Relaxed structures: HfZrMoZn

Films of HfZrMoZn with (110) faces were cut to different thicknesses. Each has the bulk's composition, and bare surfaces. The in-plane lattice was held at the bulk's, and all atoms relaxed.

HfZrMoZn (F-43m), relaxed in PBEsol:
{"group": "F-43m", "cell": {"a": 6.586}, "sites": [["Hf", "4a", 0, 0, 0], ["Mo", "4c", 0.25, 0.25, 0.25], ["Zn", "4d", 0.25, 0.25, 0.75], ["Zr", "4b", 0, 0, 0.5]]}

The (110) surface of HfZrMoZn (F-43m), 4.7 Å film, relaxed in r2SCAN:
8
Lattice="6.6459 0 0 0 4.6994 0 0 0 15.3285" pbc="T T F"
Zr 6.636 2.35 6.446
Zn 1.738 0 6.547
Hf 3.337 2.35 6.608
Mo 4.903 0 6.761
Mo 1.58 2.35 8.568
Hf 0.014 0 8.721
Zn 5.061 2.35 8.782
Zr 3.313 0 8.883

The (110) surface of HfZrMoZn (F-43m), 4.7 Å film, relaxed in PBEsol:
8
Lattice="6.5858 0 0 0 4.6569 0 0 0 15.3285" pbc="T T F"
Zn 1.711 0 6.548
Zr 6.568 2.328 6.461
Hf 3.315 2.328 6.592
Mo 4.87 0 6.779
Mo 1.577 2.328 8.55
Hf 0.022 0 8.736
Zn 5.004 2.328 8.781
Zr 3.275 0 8.867

The (110) surface of HfZrMoZn (F-43m), 7.0 Å film, relaxed in r2SCAN:
12
Lattice="6.6459 0 0 0 4.6994 0 0 0 17.6571" pbc="T T F"
Zr 6.607 2.35 6.493
Zn 1.67 0 6.572
Mo 4.965 0 6.617
Hf 3.352 2.35 6.568
Zr 3.382 0 8.829
Hf 6.605 0 8.829
Mo 1.644 2.35 8.829
Zn 5.026 2.35 8.829
Mo 4.965 0 11.04
Zn 1.67 0 11.085
Hf 3.352 2.35 11.089
Zr 6.607 2.35 11.164

The (110) surface of HfZrMoZn (F-43m), 7.0 Å film, relaxed in PBEsol:
12
Lattice="6.5858 0 0 0 4.6569 0 0 0 17.6571" pbc="T T F"
Zr 6.548 2.328 6.509
Zn 1.653 0 6.571
Hf 3.322 2.328 6.567
Mo 4.925 0 6.657
Zr 3.341 0 8.829
Hf 6.551 0 8.829
Mo 1.636 2.328 8.829
Zn 4.971 2.328 8.829
Mo 4.925 0 11
Zn 1.653 0 11.086
Hf 3.322 2.328 11.09
Zr 6.548 2.328 11.148

The (110) surface of HfZrMoZn (F-43m), 9.3 Å film, relaxed in r2SCAN:
16
Lattice="6.6459 0 0 0 4.6994 0 0 0 19.9856" pbc="T T F"
Zr 6.596 2.35 6.483
Zn 1.672 0 6.552
Hf 3.344 2.35 6.553
Mo 4.961 0 6.656
Mo 1.657 2.35 8.739
Zr 3.382 0 8.83
Hf 6.614 0 8.817
Zn 5.003 2.35 8.87
Zn 1.681 0 11.116
Mo 4.98 0 11.247
Zr 0.059 2.35 11.155
Hf 3.291 2.35 11.169
Mo 1.638 2.35 13.33
Hf 0.021 0 13.432
Zn 4.995 2.35 13.433
Zr 3.273 0 13.503

The (110) surface of HfZrMoZn (F-43m), 9.3 Å film, relaxed in PBEsol:
16
Lattice="6.5858 0 0 0 4.6569 0 0 0 19.9856" pbc="T T F"
Zr 6.541 2.328 6.502
Zn 1.652 0 6.554
Hf 3.312 2.328 6.561
Mo 4.923 0 6.713
Zr 3.336 0 8.841
Hf 6.564 0 8.835
Mo 1.645 2.328 8.758
Zn 4.957 2.328 8.854
Zn 1.664 0 11.131
Zr 0.043 2.328 11.145
Mo 4.938 0 11.227
Hf 3.271 2.328 11.151
Mo 1.63 2.328 13.273
Hf 0.019 0 13.424
Zn 4.945 2.328 13.431
Zr 3.248 0 13.483
